Relaxed structures: SrRu2O6

Biaxial strain was applied to SrRu2O6 in the (11-20) plane. Positive strain is tensile. The atoms and the rest of the lattice relaxed, so that the only stress is the imposed one.

SrRu2O6 (P-31m), relaxed in r2SCAN (VASP):
{"group": "P-31m", "cell": {"a": 5.266, "c": 5.116}, "sites": [["O", "6k", 0, 0.3845, 0.2997], ["Ru", "2d", "1/3", "2/3", 0.5], ["Sr", "1a", 0, 0, 0]]}

SrRu2O6 (P-31m), relaxed in PBEsol (VASP):
{"group": "P-31m", "cell": {"a": 5.247, "c": 5.089}, "sites": [["O", "6k", 0, 0.3834, 0.2994], ["Ru", "2d", "1/3", "2/3", 0.5], ["Sr", "1a", 0, 0, 0]]}

SrRu2O6 (P-31m), relaxed in N12 (VASP):
{"group": "P-31m", "cell": {"a": 5.242, "c": 5.105}, "sites": [["O", "6k", 0, 0.3829, 0.3014], ["Ru", "2d", "1/3", "2/3", 0.5], ["Sr", "1a", 0, 0, 0]]}

SrRu2O6 (P-31m), -0.75% biaxial strain in the (11-20) plane, relaxed in r2SCAN (VASP):
{"group": "C2/m", "cell": {"a": 5.303, "b": 9.053, "c": 5.078, "beta": 90.3}, "sites": [["O", "4i", 0.1172, 0.5, 0.7008], ["O", "8j", 0.1946, 0.1922, 0.7021], ["Ru", "4h", 0, 0.3325, 0.5], ["Sr", "2a", 0, 0, 0]]}

SrRu2O6 (P-31m), -0.75% biaxial strain in the (11-20) plane, relaxed in PBEsol (VASP):
{"group": "C2/m", "cell": {"a": 5.284, "b": 9.02, "c": 5.05, "beta": 90.3}, "sites": [["O", "4i", 0.118, 0.5, 0.7012], ["O", "8j", 0.1942, 0.1917, 0.7024], ["Ru", "4h", 0, 0.3325, 0.5], ["Sr", "2a", 0, 0, 0]]}

SrRu2O6 (P-31m), -0.75% biaxial strain in the (11-20) plane, relaxed in N12 (VASP):
{"group": "C2/m", "cell": {"a": 5.276, "b": 9.01, "c": 5.066, "beta": 90.26}, "sites": [["O", "4i", 0.1184, 0.5, 0.6992], ["O", "8j", 0.1936, 0.1914, 0.7003], ["Ru", "4h", 0, 0.3325, 0.5], ["Sr", "2a", 0, 0, 0]]}

SrRu2O6 (P-31m), +0.75% biaxial strain in the (11-20) plane, relaxed in r2SCAN (VASP):
{"group": "C2/m", "cell": {"a": 5.229, "b": 9.19, "c": 5.155, "beta": 90.31}, "sites": [["O", "4i", 0.1139, 0.5, 0.3002], ["O", "8j", 0.1898, 0.1922, 0.3015], ["Ru", "4h", 0, 0.3342, 0.5], ["Sr", "2a", 0, 0, 0]]}

SrRu2O6 (P-31m), +0.75% biaxial strain in the (11-20) plane, relaxed in PBEsol (VASP):
{"group": "C2/m", "cell": {"a": 5.21, "b": 9.156, "c": 5.127, "beta": 90.3}, "sites": [["O", "4i", 0.115, 0.5, 0.3], ["O", "8j", 0.1893, 0.1918, 0.301], ["Ru", "4h", 0, 0.3342, 0.5], ["Sr", "2a", 0, 0, 0]]}

SrRu2O6 (P-31m), +0.75% biaxial strain in the (11-20) plane, relaxed in N12 (VASP):
{"group": "C2/m", "cell": {"a": 5.207, "b": 9.146, "c": 5.143, "beta": 90.28}, "sites": [["O", "4i", 0.1156, 0.5, 0.3021], ["O", "8j", 0.1893, 0.1916, 0.303], ["Ru", "4h", 0, 0.3341, 0.5], ["Sr", "2a", 0, 0, 0]]}

SrRu2O6 (P-31m), +1.5% biaxial strain in the (11-20) plane, relaxed in r2SCAN (VASP):
{"group": "C2/m", "cell": {"a": 5.192, "b": 9.258, "c": 5.193, "beta": 90.63}, "sites": [["O", "4i", 0.1123, 0.5, 0.3007], ["O", "8j", 0.1874, 0.1922, 0.3031], ["Ru", "4h", 0, 0.3351, 0.5], ["Sr", "2a", 0, 0, 0]]}

SrRu2O6 (P-31m), +1.5% biaxial strain in the (11-20) plane, relaxed in PBEsol (VASP):
{"group": "C2/m", "cell": {"a": 5.174, "b": 9.224, "c": 5.165, "beta": 90.59}, "sites": [["O", "4i", 0.1133, 0.5, 0.3007], ["O", "8j", 0.187, 0.1919, 0.3026], ["Ru", "4h", 0, 0.335, 0.5], ["Sr", "2a", 0, 0, 0]]}

SrRu2O6 (P-31m), +1.5% biaxial strain in the (11-20) plane, relaxed in N12 (VASP):
{"group": "C2/m", "cell": {"a": 5.173, "b": 9.214, "c": 5.181, "beta": 90.54}, "sites": [["O", "4i", 0.1141, 0.5, 0.3027], ["O", "8j", 0.1873, 0.1917, 0.3045], ["Ru", "4h", 0, 0.3349, 0.5], ["Sr", "2a", 0, 0, 0]]}

SrRu2O6 (P-31m), +1.5% biaxial strain in the (11-20) plane, other dimensions held, relaxed in r2SCAN (VASP):
{"group": "C2/m", "cell": {"a": 5.266, "b": 9.258, "c": 5.193, "beta": 90.0}, "sites": [["O", "4i", 0.1138, 0.5, 0.3024], ["O", "8j", 0.1912, 0.1925, 0.3038], ["Ru", "4h", 0, 0.3342, 0.5], ["Sr", "2a", 0, 0, 0]]}

SrRu2O6 (P-31m), +1.5% biaxial strain in the (11-20) plane, other dimensions held, relaxed in PBEsol (VASP):
{"group": "C2/m", "cell": {"a": 5.247, "b": 9.224, "c": 5.165, "beta": 90.0}, "sites": [["O", "4i", 0.115, 0.5, 0.3024], ["O", "8j", 0.1907, 0.1921, 0.3034], ["Ru", "4h", 0, 0.3342, 0.5], ["Sr", "2a", 0, 0, 0]]}

SrRu2O6 (P-31m), +1.5% biaxial strain in the (11-20) plane, other dimensions held, relaxed in N12 (VASP):
{"group": "C2/m", "cell": {"a": 5.241, "b": 9.214, "c": 5.181, "beta": 90.0}, "sites": [["O", "4i", 0.1156, 0.5, 0.3042], ["O", "8j", 0.1906, 0.1919, 0.3053], ["Ru", "4h", 0, 0.3342, 0.5], ["Sr", "2a", 0, 0, 0]]}
